Orthorhombic YTaB4 from first principles

YTaB4 was built from YNbB4 (Pmmm; itself made from ZrB2 by substitution) by replacing Nb by Ta.

Structure relaxed by PBEsol in the program VASP. Relaxed separately: the machine-learned potential PET-OMAD-S.

Computing times, on virtual CPUs of a shared server
Method | k-points | One run
PBEsol (VASP) | 12×11×7 | 2.4 min on 1 CPU
r2SCAN (VASP) | 12×11×7 | 4.9 min on 1 CPU
PET-OMAD-S | n/a | under 1 s on 1 CPU
One run is the wall time to compute the 6-atom cell from scratch, at fixed geometry with those k-points, plus any analysis of its bands, orbitals and charges, which differs between methods.

The density of states is a broadened average over interpolated bands, and can be 20% or more from the value at the Fermi level itself.

The crystal is orthorhombic (Pmmm). Its primitive cell in POSCAR format:
YTaB4
1.0
3.1441 0 0
0 3.5136 0
0 0 5.5158
B Y Ta
4 1 1
Direct
0 0.5 0.6801
0.5 0.5 0.8406
0.5 0.5 0.1594
0 0.5 0.3199
0.5 0 0.5
0 0 0

Method | Formation energy (eV/atom) | Volume per atom (Å³) | Bulk modulus (GPa) | Density of states at E_F (states/eV per atom)
PBEsol | −0.749 | 10.16 | n/a | 0.12
PET-OMAD-S | −0.736 | 10.18 | 217 | n/a

It has no band gap in PBEsol, and the states at the Fermi level are mainly Ta d and Y d.

At 0 K, PET-OMAD-S finds no imaginary vibration in a supercell of 24 atoms.